Relaxed structures from a DFT study of interstitial W in As2Te3 (C2/m)

They can include metastable forms and reference structures, such as a clean host or a free molecule. Learned potentials proposed many of the starting structures, and made any amorphous part.

A periodic cell (As20Te30W, charge +4), relaxed in r2SCAN+rVV10 with forces of up to 0.17 eV/Å left:
51
Lattice="-0.8559 0 9.9521 7.3066 -10.0542 0.0239 7.3066 10.0542 0.0239" pbc="T T T"
Te 5.609 6.025 0.186
Te 5.316 1.958 0.339
Te 5.404 -5.988 0.418
Te 5.412 -2.109 0.383
Te 12.773 0.196 0.369
As 10.481 -3.846 1.217
As 2.843 -2.219 1.409
As 10.13 0.228 1.366
As 2.758 1.73 1.424
As 10.135 4.031 1.431
Te 7.532 -0.007 2.659
Te 7.408 3.988 2.677
Te 7.554 7.897 2.709
Te 7.679 -4.029 2.869
Te 7.511 -8.265 3.029
Te 11.571 -1.523 3.35
Te 3.746 -0.097 3.318
Te 3.615 -4.085 3.378
Te 10.862 2.068 3.465
Te 3.648 3.853 3.529
W 10.223 -3.6 3.832
As 8.337 1.999 4.204
As 1.286 -0.288 4.29
As 8.435 5.897 4.256
As 8.221 -2.032 4.378
As 8.65 -6.609 4.768
As 4.973 1.915 5.611
As 5.234 -2.011 5.727
As 4.939 6.14 5.676
As 5.399 -5.979 5.787
As 12.608 0.165 5.784
Te 9.809 -3.855 6.607
Te 2.752 -2.071 6.609
Te 10.182 4.05 6.555
Te 10.139 0.089 6.684
Te 2.491 1.919 6.682
Te 6.048 4.035 6.916
Te 6.225 8.07 7.043
Te 6.133 0.032 7.203
Te 6.272 -3.952 7.289
Te 6.319 -7.906 7.399
As 3.617 -4.11 8.536
As 11.012 -1.715 8.577
As 3.576 -0.253 8.638
As 10.925 2.141 8.572
As 3.595 3.925 8.658
Te 0.977 -0.144 9.631
Te 8.333 2.093 9.554
Te 8.362 5.957 9.613
Te 8.48 -1.913 9.652
Te 8.406 -5.85 9.895

A periodic cell (As20Te30W, charge +2), relaxed in r2SCAN+rVV10 with forces of up to 0.12 eV/Å left:
51
Lattice="-0.8559 0 9.9521 7.3066 -10.0542 0.0239 7.3066 10.0542 0.0239" pbc="T T T"
Te 5.387 -2.031 0.219
Te 5.357 -5.976 0.323
Te 5.355 1.913 0.333
Te 12.872 0.102 0.626
Te 5.561 5.887 0.596
W 11.044 -2.031 0.78
As 2.797 1.949 1.339
As 2.833 -2.031 1.436
As 10.111 4.048 1.364
As 9.908 -4.222 1.493
As 9.909 0.157 1.495
Te 7.651 8.021 2.863
Te 7.567 -7.994 2.976
Te 7.697 -3.94 3.007
Te 7.699 -0.117 3.011
Te 7.571 3.936 2.976
Te 11.121 1.819 3.247
Te 3.806 4.176 3.222
Te 3.763 -4.084 3.278
Te 3.758 0.035 3.281
Te 11.432 -2.028 3.554
As 1.342 -0.001 4.336
As 8.661 5.988 4.372
As 8.739 -6.103 4.49
As 8.924 -2.028 4.501
As 8.747 2.046 4.49
As 5.157 -6.123 5.621
As 5.082 -2.023 5.611
As 5.174 2.056 5.627
As 12.531 -0.004 5.678
As 5.227 5.99 5.656
Te 2.609 -2.027 6.543
Te 2.721 2.091 6.483
Te 10.01 3.904 6.506
Te 10.029 -4.014 6.764
Te 10.025 -0.05 6.758
Te 6.159 -4.055 7.044
Te 6.34 8.019 7.048
Te 6.175 -0.011 7.053
Te 6.237 -8.023 7.245
Te 6.246 3.961 7.25
As 11.013 -2.029 8.35
As 3.532 -4.011 8.536
As 3.537 -0.045 8.549
As 11.03 1.945 8.696
As 3.714 4.034 8.657
Te 8.068 -2.048 9.136
Te 8.318 -5.985 9.592
Te 1.004 0.002 9.609
Te 8.327 1.924 9.599
Te 8.31 5.993 9.643

A periodic cell (As20Te30W, charge +2, net moment 2 μB), relaxed in r2SCAN+rVV10:
51
Lattice="-0.8559 0 9.9521 7.3066 -10.0542 0.0239 7.3066 10.0542 0.0239" pbc="T T T"
Te 5.383 -5.988 0.333
Te 5.306 -2.033 0.266
Te 5.388 1.924 0.334
Te 12.828 0.035 0.521
Te 5.523 5.963 0.491
W 10.907 -2.03 0.8
As 2.785 -2.032 1.384
As 2.858 1.901 1.366
As 10.158 4.09 1.385
As 9.966 -4.331 1.505
As 9.965 0.27 1.507
Te 7.503 -8.075 2.834
Te 7.499 4.016 2.832
Te 7.518 8.024 2.811
Te 7.645 -3.984 2.907
Te 7.642 -0.087 2.899
Te 3.694 -4.049 3.287
Te 3.696 -0.016 3.291
Te 10.967 1.939 3.385
Te 3.668 4.052 3.359
Te 11.325 -2.026 3.529
As 1.251 -0.03 4.25
As 8.558 6.021 4.273
As 8.557 -6.178 4.391
As 8.784 -2.034 4.371
As 8.547 2.11 4.381
As 5.332 -6.089 5.745
As 5.228 -2.029 5.671
As 12.662 -0.021 5.748
As 5.325 2.024 5.735
As 5.352 6.018 5.722
Te 2.722 -2.031 6.508
Te 2.829 2.088 6.493
Te 10.14 3.907 6.514
Te 10.168 -3.975 6.716
Te 10.17 -0.082 6.719
Te 6.553 8.024 7.021
Te 6.271 -4.002 7.169
Te 6.271 -0.056 7.162
Te 6.325 -8.042 7.301
Te 6.324 3.976 7.289
As 11.05 -2.029 8.417
As 3.548 -4.037 8.51
As 3.55 -0.026 8.513
As 10.99 1.972 8.645
As 3.688 4.017 8.618
Te 8.346 -6.046 9.585
Te 7.755 -2.028 9.595
Te 1.011 0.006 9.587
Te 8.338 1.982 9.583
Te 8.316 5.989 9.604

A periodic cell (As20Te30W), relaxed in r2SCAN+rVV10 with forces of up to 0.12 eV/Å left:
51
Lattice="-0.8559 0 9.9521 7.3066 -10.0542 0.0239 7.3066 10.0542 0.0239" pbc="T T T"
Te 5.441 -6.061 0.336
Te 12.774 0.042 0.346
Te 5.529 -1.966 0.394
Te 5.407 2.023 0.377
Te 5.184 6.021 0.505
As 9.933 -4.049 1.146
As 10.208 4.004 1.303
As 2.991 -2.113 1.445
As 2.866 1.805 1.424
As 10.316 0.036 1.617
Te 7.553 8.057 2.643
Te 7.502 4.033 2.717
Te 7.572 -8.056 2.759
Te 6.961 -3.726 2.756
Te 7.561 0.107 2.82
Te 11.344 -1.955 3.377
Te 3.719 0.032 3.37
Te 11.062 2.054 3.443
Te 3.611 -4.022 3.515
W 9.467 -3.898 3.601
Te 3.94 3.962 3.652
As 1.206 -0.034 4.186
As 8.396 6.061 4.215
As 8.551 2.112 4.274
As 8.697 -6.174 4.408
As 7.884 -2.019 4.446
As 12.316 -0.219 5.479
As 5.611 -6.097 5.817
As 5.17 2.134 5.789
As 5.29 5.977 5.788
As 5.294 -2.005 5.853
Te 10.014 -3.941 6.397
Te 10.359 4.055 6.549
Te 2.773 -1.985 6.679
Te 9.968 -0.027 6.676
Te 2.722 1.967 6.746
Te 6.341 -8.196 7.226
Te 6.216 8.114 7.16
Te 6.417 -3.992 7.314
Te 6.259 0.026 7.3
Te 6.216 4.038 7.353
As 10.947 1.976 8.438
As 3.605 -0.056 8.524
As 3.778 -4.066 8.59
As 10.938 -1.886 8.629
As 3.511 3.893 8.671
Te 8.212 -6.135 9.552
Te 8.326 -1.904 9.65
Te 8.408 2.016 9.613
Te 8.495 6.041 9.618
Te 1.084 -0.055 9.661

A periodic cell (As20Te30W, net moment 2 μB), relaxed in r2SCAN+rVV10:
51
Lattice="-0.8559 0 9.9521 7.3066 -10.0542 0.0239 7.3066 10.0542 0.0239" pbc="T T T"
Te 5.441 -6.061 0.355
Te 5.51 -1.996 0.37
Te 12.796 0.078 0.38
Te 5.412 1.979 0.376
Te 5.252 6.027 0.462
As 10.005 -3.96 1.115
As 10.209 4.034 1.347
As 2.932 -2.086 1.437
As 2.885 1.865 1.493
As 10.31 0.092 1.595
Te 7.457 4.006 2.621
Te 7.553 8.088 2.564
Te 7.535 0.08 2.717
Te 7.568 -7.986 2.828
Te 6.942 -3.912 2.769
Te 11.424 -1.985 3.448
Te 3.7 -0.017 3.388
Te 3.531 -4.029 3.501
Te 10.985 2.027 3.452
W 9.503 -3.893 3.607
Te 3.931 3.902 3.573
As 8.315 6.045 4.141
As 1.175 -0.032 4.176
As 8.448 2.08 4.21
As 7.895 -2.069 4.334
As 8.781 -6.199 4.516
As 12.453 -0.181 5.589
As 5.525 -6.053 5.799
As 5.358 -2 5.837
As 5.128 2.081 5.815
As 5.281 5.996 5.763
Te 10.016 -3.938 6.415
Te 10.296 4.033 6.543
Te 2.818 -2.008 6.665
Te 10.055 -0.027 6.667
Te 2.666 1.94 6.769
Te 6.346 -8.127 7.234
Te 6.225 8.046 7.205
Te 6.423 -4.008 7.304
Te 6.298 0.023 7.317
Te 6.191 4.003 7.328
As 10.965 2.038 8.479
As 3.751 -4 8.587
As 10.927 -1.807 8.634
As 3.57 -0.082 8.557
As 3.566 3.882 8.681
Te 8.319 -1.869 9.584
Te 8.453 2.009 9.647
Te 8.466 6.026 9.602
Te 8.291 -6.073 9.691
Te 1.064 -0.035 9.663

A periodic cell (As20Te30W, charge -2), relaxed in r2SCAN+rVV10 with forces of up to 0.11 eV/Å left:
51
Lattice="-0.8559 0 9.9521 7.3066 -10.0542 0.0239 7.3066 10.0542 0.0239" pbc="T T T"
Te 5.351 -6.135 0.287
Te 5.518 -1.957 0.383
Te 5.528 1.988 0.377
Te 12.193 0.01 0.514
Te 4.959 6.136 0.577
As 2.943 1.923 1.305
W 8.027 -2.202 1.351
As 2.722 -1.917 1.415
As 9.443 -4.304 1.563
As 9.321 -0.022 1.573
As 10.221 4.094 1.557
Te 6.831 -4.42 2.534
Te 7.615 8.142 2.748
Te 7.716 -7.96 3.005
Te 7.622 4.025 2.97
Te 3.769 0.029 3.257
Te 3.672 -3.943 3.373
Te 11.261 2.124 3.403
Te 11.674 -1.787 3.536
Te 7.345 -0.499 3.486
Te 4.162 4.03 3.494
As 9.108 -2.445 3.76
As 1.406 0.033 4.378
As 8.507 6.116 4.38
As 9.007 -6.199 4.61
As 8.982 2.235 4.672
As 5.197 2.4 5.439
As 5.086 -6.177 5.524
As 5.273 6.3 5.576
As 12.547 -0.012 5.733
As 5.283 -2.057 5.757
Te 2.676 2.109 6.401
Te 9.989 0.007 6.503
Te 9.831 4.043 6.508
Te 10.111 -3.972 6.615
Te 2.806 -1.984 6.592
Te 6.24 -4.178 7.099
Te 6.257 0.059 7.146
Te 6.295 4.14 7.136
Te 6.184 -7.918 7.211
Te 6.345 8.141 7.191
As 3.652 -4.078 8.643
As 3.915 0.022 8.563
As 10.539 1.816 8.613
As 3.581 4.284 8.572
As 10.855 -2.014 8.772
Te 8.075 -2.088 8.874
Te 8.279 -6.041 9.476
Te 1.091 0.089 9.599
Te 8.019 1.959 9.64
Te 8.389 6.043 9.649

A periodic cell (As20Te30W, charge -4), relaxed in r2SCAN+rVV10 with forces of up to 0.18 eV/Å left:
51
Lattice="-0.8559 0 9.9521 7.3066 -10.0542 0.0239 7.3066 10.0542 0.0239" pbc="T T T"
Te 5.504 -1.893 0.341
Te 5.31 6.008 0.292
Te 5.436 -6.052 0.412
Te 12.654 0.021 0.37
Te 5.387 2.042 0.433
As 2.863 1.962 1.344
As 10.144 4.069 1.289
As 10.145 -4.246 1.425
As 2.893 -1.983 1.364
As 10.238 0.231 1.66
W 9.296 -2.067 2.113
Te 7.508 8.015 2.497
Te 7.41 -7.978 2.75
Te 7.316 -3.937 2.726
Te 7.322 -0.112 2.96
Te 7.53 3.89 2.984
Te 3.609 -3.96 3.389
Te 3.491 -0.027 3.412
Te 3.673 4.051 3.464
Te 11.499 -2.124 3.567
Te 11.32 2.144 3.639
As 0.984 -0.064 4.125
As 8.428 -5.966 4.208
As 8.425 6.118 4.168
As 8.459 -1.879 4.509
As 8.843 2.175 4.604
As 12.279 -0.111 5.375
As 5.049 2.233 5.527
As 5.112 -6.198 5.675
As 5.293 5.997 5.778
As 5.451 -2.066 5.911
Te 10.075 -4.038 6.641
Te 9.919 -0.074 6.563
Te 2.671 1.995 6.573
Te 9.937 3.97 6.572
Te 2.907 -2.026 6.663
Te 6.242 0.131 7.14
Te 6.248 8.114 7.052
Te 6.156 -8.087 7.187
Te 6.226 3.91 7.275
Te 6.458 -3.962 7.484
As 3.642 0.037 8.463
As 10.856 1.866 8.457
As 3.403 4.015 8.48
As 10.851 -2.035 8.625
As 3.93 -3.97 8.687
Te 8.041 -1.811 9.393
Te 8.127 -6.154 9.463
Te 1.078 0.002 9.555
Te 8.466 5.984 9.571
Te 8.27 1.828 9.673

A periodic cell (As20Te30W, charge -3, net moment 1 μB), relaxed in r2SCAN+rVV10 with forces of up to 0.12 eV/Å left:
51
Lattice="-0.8559 0 9.9521 7.3066 -10.0542 0.0239 7.3066 10.0542 0.0239" pbc="T T T"
W 7.709 -3.998 0.442
Te 5.639 -2.002 0.408
Te 12.672 -0.044 0.433
Te 5.373 2.122 0.381
Te 4.949 6.024 0.463
Te 5.77 -6.09 0.586
As 3.056 -2.195 1.303
As 10.123 0.177 1.402
As 2.842 1.847 1.423
As 10.422 4.158 1.401
As 9.652 -4.13 1.814
Te 7.492 4.103 2.555
Te 7.489 7.954 2.616
Te 7.404 0.204 2.655
Te 7.489 -8.232 2.841
Te 7.059 -3.796 3.152
Te 3.624 -4.008 3.417
Te 10.774 -1.965 3.449
Te 10.914 2.095 3.424
Te 3.721 -0.116 3.455
Te 3.637 3.949 3.546
As 1.208 -0.227 4.197
As 8.414 2.164 4.161
As 8.363 6 4.155
As 8.297 -1.694 4.262
As 8.536 -6.527 4.527
As 4.904 2.226 5.366
As 12.461 -0.257 5.602
As 5.105 6.06 5.645
As 5.631 -6.288 5.822
As 5.665 -1.719 5.913
Te 3.123 -2.007 6.571
Te 10.053 0.071 6.636
Te 2.557 1.91 6.604
Te 10.447 4.048 6.566
Te 9.901 -3.978 6.659
Te 6.127 4.029 6.951
Te 6.235 7.94 7.122
Te 6.355 -8.369 7.178
Te 6.382 0.356 7.195
Te 6.517 -4.004 7.533
As 3.825 -3.946 8.319
As 3.789 0.218 8.502
As 11.047 1.852 8.533
As 10.688 -2.148 8.642
As 3.406 4.146 8.59
Te 8.117 -6.284 9.515
Te 8.102 -1.752 9.486
Te 8.528 6.013 9.511
Te 1.2 -0.054 9.575
Te 8.481 2.129 9.563

A periodic cell (As20Te30W, charge -1, net moment 1 μB), relaxed in r2SCAN+rVV10 with forces of up to 0.11 eV/Å left:
51
Lattice="-0.8559 0 9.9521 7.3066 -10.0542 0.0239 7.3066 10.0542 0.0239" pbc="T T T"
Te 5.37 -6.119 0.307
Te 5.515 -1.959 0.371
Te 5.499 2.013 0.368
Te 12.262 0.019 0.491
Te 4.97 6.128 0.561
W 8.016 -2.198 1.342
As 2.912 1.907 1.278
As 2.697 -1.908 1.393
As 9.421 -4.327 1.571
As 9.417 -0.031 1.587
As 10.232 4.118 1.566
Te 6.855 -4.399 2.542
Te 7.601 8.141 2.734
Te 7.707 -7.955 3.008
Te 7.637 4.04 2.976
Te 3.748 0.033 3.231
Te 3.667 -3.923 3.379
Te 7.363 -0.404 3.398
Te 11.244 2.114 3.422
Te 11.672 -1.814 3.515
Te 4.201 4.006 3.517
As 9.082 -2.386 3.773
As 1.385 0.037 4.366
As 8.535 6.134 4.398
As 9.041 -6.205 4.607
As 8.949 2.28 4.668
As 5.047 -6.186 5.496
As 5.201 2.381 5.472
As 5.23 6.26 5.598
As 12.539 -0.024 5.72
As 5.311 -2.067 5.763
Te 2.666 2.094 6.402
Te 10.012 -0.01 6.531
Te 9.812 4.052 6.498
Te 10.083 -3.966 6.598
Te 2.83 -1.975 6.58
Te 6.222 -4.185 7.085
Te 6.156 -7.911 7.198
Te 6.325 0.022 7.222
Te 6.269 4.134 7.172
Te 6.294 8.123 7.233
As 3.952 0.028 8.547
As 3.66 -4.085 8.649
As 10.537 1.813 8.63
As 3.549 4.289 8.579
As 10.889 -1.991 8.748
Te 8.086 -2.134 8.882
Te 8.246 -6.043 9.471
Te 1.1 0.074 9.555
Te 8.39 6.025 9.648
Te 8.012 1.93 9.696

A periodic cell (As20Te30W, charge -1, net moment 3 μB), relaxed in r2SCAN+rVV10 with forces of up to 0.11 eV/Å left:
51
Lattice="-0.8559 0 9.9521 7.3066 -10.0542 0.0239 7.3066 10.0542 0.0239" pbc="T T T"
Te 5.447 -6.081 0.279
Te 5.441 -1.908 0.271
Te 5.385 2.018 0.311
Te 12.8 0.052 0.414
Te 5.169 5.995 0.489
As 9.899 -3.992 1.121
As 2.905 -2.061 1.349
As 10.241 4.008 1.404
As 10.358 0.054 1.653
As 2.981 2.035 1.676
Te 6.935 -3.871 2.604
Te 7.582 8.076 2.684
Te 7.642 3.925 2.815
Te 7.598 0.071 2.857
Te 7.579 -7.995 2.973
Te 4.101 4.038 3.342
Te 3.669 -4.027 3.441
Te 3.777 -0.004 3.379
Te 11.318 -2.055 3.456
Te 11.148 2.004 3.453
W 9.447 -4.07 3.635
As 8.471 6.043 4.233
As 1.278 -0.062 4.273
As 7.85 -2.18 4.352
As 8.665 1.972 4.405
As 8.391 -6.127 4.759
As 12.413 -0.157 5.634
As 4.988 2.165 5.582
As 5.928 -6.01 5.685
As 5.336 -2.01 5.829
As 5.321 6.04 5.779
Te 10.025 -3.94 6.395
Te 10.272 4.033 6.535
Te 2.764 -2.014 6.624
Te 2.525 2.047 6.589
Te 9.977 -0.051 6.654
Te 6.352 -8.184 7.183
Te 6.225 0.092 7.168
Te 6.157 3.956 7.21
Te 6.235 8.069 7.234
Te 6.473 -3.984 7.331
As 10.807 2.121 8.342
As 3.693 -4.091 8.503
As 3.463 -0.038 8.514
As 3.512 3.915 8.618
As 10.954 -1.841 8.778
Te 8.325 -1.847 9.639
Te 8.444 5.981 9.643
Te 8.259 -6.119 9.659
Te 1.014 -0.021 9.679
Te 8.408 1.977 9.714

A periodic cell (As20Te30W, charge +1, net moment 1 μB), relaxed in r2SCAN+rVV10 with forces of up to 0.13 eV/Å left:
51
Lattice="-0.8559 0 9.9521 7.3066 -10.0542 0.0239 7.3066 10.0542 0.0239" pbc="T T T"
Te 5.423 -6.058 0.352
Te 5.426 -2.007 0.402
Te 12.745 0.062 0.38
Te 5.404 1.973 0.379
Te 5.336 6.024 0.397
As 10.098 -3.959 1.082
As 2.893 -2.073 1.43
As 10.202 4.021 1.397
As 10.254 0.056 1.541
As 2.863 1.89 1.484
Te 7.474 8.035 2.646
Te 7.034 -3.866 2.664
Te 7.502 0.057 2.733
Te 7.466 4.014 2.679
Te 7.542 -7.976 2.808
Te 3.58 -4.024 3.45
Te 3.635 -0.007 3.387
Te 10.966 1.999 3.441
Te 11.284 -1.925 3.461
W 9.542 -3.912 3.557
Te 3.93 3.904 3.561
As 1.11 -0.028 4.182
As 8.449 2.05 4.223
As 8.377 6.039 4.197
As 7.854 -2.09 4.351
As 8.781 -6.202 4.503
As 5.466 -6.057 5.785
As 5.282 -1.996 5.824
As 12.648 -0.039 5.761
As 5.212 2.041 5.805
As 5.355 6.01 5.799
Te 10.082 -3.956 6.373
Te 10.263 4.028 6.549
Te 10.156 -0.025 6.637
Te 2.77 -2.015 6.657
Te 2.751 1.945 6.73
Te 6.359 -8.075 7.306
Te 6.37 -4.003 7.257
Te 6.29 -0.019 7.327
Te 6.255 4.002 7.316
Te 6.28 8.043 7.304
As 3.528 -0.064 8.54
As 10.891 2.045 8.524
As 3.693 -4.021 8.587
As 10.947 -1.831 8.601
As 3.613 3.877 8.651
Te 8.345 -1.898 9.566
Te 1.038 -0.023 9.644
Te 8.4 2.021 9.634
Te 8.444 6.005 9.632
Te 8.342 -6.048 9.656

A periodic cell (As20Te30W, charge +3, net moment 1 μB), relaxed in r2SCAN+rVV10 with forces of up to 0.12 eV/Å left:
51
Lattice="-0.8559 0 9.9521 7.3066 -10.0542 0.0239 7.3066 10.0542 0.0239" pbc="T T T"
Te 5.566 6.043 0.207
Te 5.395 -5.981 0.396
Te 5.394 -2.081 0.356
Te 12.766 0.146 0.366
Te 5.298 1.967 0.379
As 10.428 -3.858 1.177
As 2.85 -2.146 1.408
As 10.168 0.205 1.372
As 2.735 1.802 1.422
As 10.15 4.037 1.441
Te 7.507 -0.057 2.625
Te 7.417 3.988 2.737
Te 7.577 7.902 2.725
Te 7.611 -4.181 2.949
Te 7.44 -8.245 2.951
Te 3.687 -0.054 3.326
Te 3.636 -4.062 3.378
Te 11.683 -1.537 3.4
Te 10.864 2.044 3.452
Te 3.617 3.865 3.531
W 10.216 -3.525 3.769
As 8.342 1.943 4.181
As 1.236 -0.226 4.283
As 8.479 5.899 4.288
As 8.21 -2.086 4.384
As 8.519 -6.479 4.612
As 5.017 6.06 5.602
As 5.251 -1.993 5.738
As 5.063 1.954 5.703
As 5.351 -5.989 5.798
As 12.645 0.145 5.804
Te 9.9 -3.883 6.544
Te 2.767 -2.028 6.591
Te 10.14 4.032 6.572
Te 10.147 0.077 6.661
Te 2.566 1.976 6.699
Te 6.227 8.049 7.036
Te 6.161 0.024 7.232
Te 6.13 3.885 7.166
Te 6.267 -3.955 7.27
Te 6.322 -7.881 7.418
As 3.597 -4.065 8.535
As 11.021 -1.755 8.529
As 3.539 -0.182 8.61
As 10.92 2.116 8.576
As 3.622 3.89 8.641
Te 8.477 -1.906 9.615
Te 0.966 -0.12 9.619
Te 8.34 2.06 9.606
Te 8.351 5.981 9.624
Te 8.371 -5.87 9.846

A periodic cell (As20Te30W, charge +3, net moment 3 μB), relaxed in r2SCAN+rVV10:
51
Lattice="-0.8559 0 9.9521 7.3066 -10.0542 0.0239 7.3066 10.0542 0.0239" pbc="T T T"
Te 5.353 -2.032 0.248
Te 5.385 -5.963 0.376
Te 5.391 1.9 0.375
Te 12.913 0.024 0.534
Te 5.606 5.969 0.508
W 11.058 -2.031 0.808
As 2.836 -2.03 1.426
As 2.834 1.889 1.37
As 10.136 4.105 1.391
As 10.008 -4.301 1.519
As 10.008 0.238 1.522
Te 7.449 -8.098 2.772
Te 7.45 4.039 2.774
Te 7.512 8.021 2.78
Te 7.642 -3.944 2.893
Te 7.643 -0.124 2.887
Te 3.65 -4.058 3.325
Te 3.651 -0.004 3.332
Te 10.964 1.912 3.404
Te 3.657 4.082 3.385
Te 11.336 -2.031 3.542
As 1.17 -0.026 4.241
As 8.498 -6.175 4.32
As 8.499 2.111 4.316
As 8.483 6.019 4.269
As 8.809 -2.031 4.407
As 5.194 -2.029 5.638
As 5.334 -6.1 5.719
As 5.334 2.037 5.71
As 12.698 -0.003 5.835
As 5.391 5.998 5.807
Te 2.837 2.108 6.487
Te 10.14 3.883 6.506
Te 10.152 -4.077 6.641
Te 2.722 -2.03 6.566
Te 10.148 0.018 6.641
Te 6.262 -4.018 7.12
Te 6.262 -0.039 7.117
Te 6.359 -8.009 7.322
Te 6.362 3.945 7.313
Te 6.196 8.023 7.402
As 10.741 -2.029 8.237
As 3.564 -4.009 8.485
As 3.571 -0.051 8.488
As 11.046 2.024 8.745
As 3.738 3.96 8.713
Te 7.995 -2.03 9.307
Te 8.387 -6.017 9.596
Te 1.06 0.003 9.563
Te 8.389 1.952 9.593
Te 8.36 5.992 9.588

A periodic cell (As20Te30W, charge +4), relaxed in r2SCAN+rVV10 with forces of up to 0.20 eV/Å left:
51
Lattice="-0.8559 0 9.9521 7.3066 -10.0542 0.0239 7.3066 10.0542 0.0239" pbc="T T T"
Te 5.383 -2.012 0.315
Te 5.402 6.047 0.34
Te 12.713 -0.014 0.355
Te 5.403 -5.87 0.451
Te 5.405 1.846 0.453
As 2.783 -2.009 1.336
As 10.265 -4.288 1.377
As 10.268 0.269 1.374
As 2.79 1.845 1.38
As 10.095 4.183 1.402
W 9.027 -2.01 2.052
Te 7.332 -8.101 2.494
Te 7.331 4.079 2.495
Te 7.365 8.042 2.531
Te 7.326 -3.853 2.977
Te 7.322 -0.167 2.968
Te 3.483 4.047 3.347
Te 3.426 -4.052 3.412
Te 3.426 0.03 3.413
Te 10.793 1.98 3.37
Te 11.183 -2.007 3.589
As 8.269 2.091 4.045
As 8.266 -6.117 4.051
As 0.897 -0.008 4.071
As 8.205 6.04 4.096
As 9.219 -2.011 5.305
As 5.356 -6.04 5.749
As 5.43 -2.009 5.722
As 12.629 0.034 5.844
As 5.365 2.022 5.751
As 5.327 6.003 5.819
Te 2.903 -2.011 6.503
Te 2.884 2.055 6.572
Te 10.183 3.981 6.598
Te 10.084 -4.122 6.669
Te 10.078 0.102 6.675
Te 6.351 -4.032 7.232
Te 6.351 0.009 7.237
Te 6.295 -8.034 7.31
Te 6.295 4.016 7.314
Te 6.329 8.045 7.27
As 3.627 -3.925 8.492
As 3.627 -0.102 8.491
As 10.901 -2.011 8.617
As 10.98 2.31 8.697
As 3.671 3.723 8.678
Te 8.183 -2.014 9.381
Te 1.057 -0.039 9.503
Te 8.361 6.068 9.526
Te 8.365 -6.045 9.592
Te 8.367 2.023 9.585

A periodic cell (As20Te30W, charge +2), relaxed in r2SCAN+rVV10 with forces of up to 0.12 eV/Å left:
51
Lattice="-0.8559 0 9.9521 7.3066 -10.0542 0.0239 7.3066 10.0542 0.0239" pbc="T T T"
Te 12.887 0.05 0.274
Te 5.506 5.996 0.261
Te 5.293 -5.92 0.417
Te 5.35 -1.994 0.36
Te 5.262 1.916 0.41
As 2.672 1.978 1.312
As 10.002 4.07 1.31
As 10.473 -4.237 1.457
As 2.844 -2.002 1.487
As 10.561 0.228 1.465
W 9.634 -1.99 2.336
Te 7.387 8.06 2.434
Te 7.282 -7.991 2.609
Te 7.3 3.978 2.57
Te 7.463 -3.882 2.681
Te 7.478 -0.121 2.865
Te 3.399 -4.061 3.432
Te 3.376 0.049 3.435
Te 3.57 4.037 3.429
Te 10.918 2.026 3.462
Te 11.736 -2.15 3.772
As 8.324 -5.975 4.104
As 0.859 0.031 4.088
As 8.371 2.071 4.146
As 8.185 6.008 4.084
As 8.545 -1.877 4.614
As 12.367 -0.115 5.578
As 5.235 -1.991 5.743
As 5.467 -6.002 5.817
As 5.427 2 5.836
As 5.292 5.893 5.809
Te 9.903 -0.131 6.471
Te 2.903 2.035 6.529
Te 10.076 -4.063 6.604
Te 2.724 -2.009 6.589
Te 10.241 3.993 6.565
Te 6.153 8.051 7.142
Te 6.272 -3.923 7.253
Te 6.269 -0.067 7.302
Te 6.449 -7.805 7.522
Te 6.325 3.869 7.544
As 10.673 -2.073 8.404
As 3.542 -3.94 8.494
As 3.53 -0.055 8.528
As 11.169 2.224 8.625
As 3.646 3.868 8.586
Te 8.137 -2.058 9.566
Te 0.98 -0.015 9.573
Te 8.308 6.061 9.577
Te 8.239 -5.912 9.653
Te 8.369 1.856 9.701

A periodic cell (As20Te30W, charge -2), relaxed in r2SCAN+rVV10:
51
Lattice="-0.8559 0 9.9521 7.3066 -10.0542 0.0239 7.3066 10.0542 0.0239" pbc="T T T"
Te 5.524 -1.983 0.334
Te 12.723 -0.009 0.306
Te 5.618 -5.903 0.363
Te 4.967 6.082 0.515
Te 5.096 1.915 0.658
As 9.749 -4.032 1.274
As 10.286 4.117 1.321
As 2.889 -2.047 1.442
As 10.296 0.199 1.524
As 2.375 1.801 1.543
Te 7.604 3.994 2.309
Te 7.533 7.912 2.314
Te 6.984 -8.26 2.596
Te 7.418 0.029 2.928
Te 6.924 -3.951 3.295
Te 11.562 -2.093 3.422
Te 3.494 -3.981 3.464
Te 3.229 0.046 3.542
Te 10.924 2.028 3.482
Te 4.493 4.257 3.627
W 9.57 -3.927 3.816
As 9.296 -6.398 3.864
As 8.271 5.972 4.014
As 0.601 -0.156 4.063
As 8.378 2.159 4.144
As 8.471 -1.771 4.729
As 12.264 -0.423 5.491
As 6.083 -1.991 5.588
As 5.788 -6.009 5.829
As 5.265 2.182 5.847
As 5.311 5.878 5.971
Te 10.024 -4.098 6.509
Te 3.023 -1.931 6.527
Te 10.529 4.057 6.452
Te 9.808 -0.071 6.559
Te 2.706 2.097 6.627
Te 6.52 -8.093 7.327
Te 6.575 -3.925 7.344
Te 6.157 8.11 7.314
Te 6.455 0.138 7.383
Te 6.245 3.956 7.557
As 3.765 -3.803 8.338
As 10.668 -1.943 8.561
As 3.593 -0.128 8.56
As 11.275 2.235 8.616
As 3.419 3.754 8.828
Te 8.498 6.055 9.547
Te 8.09 -6.148 9.625
Te 0.94 -0.122 9.559
Te 8.142 -1.894 9.651
Te 8.528 2.068 9.651
